Relaxed structures: CaTiO2Se

In CaTiO2Se, every Se atom was replaced by S or Te. Each began in the structure of CaTiO2Se, and the atoms and the lattice relaxed within its symmetry.

CaTiO2Se (P4/mmm), unstable to distortion according to a learned potential, relaxed in LDA (GPAW):
{"group": "P4/mmm", "cell": {"a": 3.864, "c": 5.058}, "sites": [["Ca", "1d", 0.5, 0.5, 0.5], ["O", "2f", 0, 0.5, 0], ["Se", "1b", 0, 0, 0.5], ["Ti", "1a", 0, 0, 0]]}

CaTiO2Te (P4/mmm), unstable to distortion according to a learned potential, relaxed in LDA (GPAW):
{"group": "P4/mmm", "cell": {"a": 3.959, "c": 5.436}, "sites": [["Ca", "1d", 0.5, 0.5, 0.5], ["O", "2f", 0, 0.5, 0], ["Te", "1b", 0, 0, 0.5], ["Ti", "1a", 0, 0, 0]]}

CaTiO2S (P4/mmm), held on the lattice of CaTiO2Se, relaxed in PBE (VASP):
{"group": "P4/mmm", "cell": {"a": 3.932, "c": 5.225}, "sites": [["Ca", "1d", 0.5, 0.5, 0.5], ["O", "2f", 0, 0.5, 0], ["S", "1b", 0, 0, 0.5], ["Ti", "1a", 0, 0, 0]]}

CaTiO2S (P4/mmm), held on the lattice of CaTiO2Se, relaxed in LDA (GPAW):
{"group": "P4/mmm", "cell": {"a": 3.864, "c": 5.058}, "sites": [["Ca", "1d", 0.5, 0.5, 0.5], ["O", "2f", 0, 0.5, 0], ["S", "1b", 0, 0, 0.5], ["Ti", "1a", 0, 0, 0]]}
